SrCu2Se2 (I4/mmm)

SrCu2Se2 was derived from BaCu2Se2 (I4/mmm) by replacing Ba by Sr.

How was it computed?
The geometry is from PBEsol (VASP, 520 eV cutoff) under symmetry constraints. Values from the machine-learned potential PET-OMAD-S and LDA (GPAW) follow a separate relaxation.

Computing times, on virtual CPUs of a shared Intel Xeon server
Method | k-points | One run
PBEsol (VASP) | 10×10×10 | not given
LDA (GPAW) | 10×10×10 | 4 min on 2 CPUs
PET-OMAD-S | n/a | under 1 s on 1 CPU
One run is the wall time to compute the 5-atom cell from scratch, at fixed geometry with those k-points, plus any analysis of its bands, orbitals and charges, which differs between methods.

The thermal expansion is from quasi-harmonic theory to first order, for the perfect crystal. Against 85 measured crystals, PBEsol's mean coefficient was typically 8% off in insulators and 12% in metals, mostly too low, and one time in ten a quarter off or more. The phonons were computed in supercells, with k-meshes of their own. The learned potential's expansion is only a rough guide: typically 10% off PBEsol's, and at times a third or more.

Where are the atoms?
data_SrCu2Se2
_symmetry_space_group_name_H-M 'I4/mmm'
_symmetry_Int_Tables_number 139
_cell_length_a 3.879
_cell_length_b 3.879
_cell_length_c 12.933
_cell_angle_alpha 90
_cell_angle_beta 90
_cell_angle_gamma 90
loop_
_atom_site_label
_atom_site_fract_x
_atom_site_fract_y
_atom_site_fract_z
Cu1 0 0.5 0.25
Se1 0 0 0.3699
Sr1 0 0 0

What does the calculation predict?
Property | Method and value
Band gap (eV) | PBEsol gives 0.74, LDA gives 0.75
Formation energy (eV/atom) | PBEsol gives −0.839, PET-OMAD-S gives −0.836, LDA gives −0.855
Volume per atom (Å³) | PBEsol gives 19.46, PET-OMAD-S gives 19.39, LDA gives 18.79
Mean linear thermal expansion coefficient at 300 K (10⁻⁶/K) | PBEsol gives 24.7, PET-OMAD-S gives 28.4

In PBEsol the gap is indirect; the valence edge is mainly Cu d and Se p.

What is known of its stability?
At 0 K, PBEsol finds no imaginary vibration at the zone centre.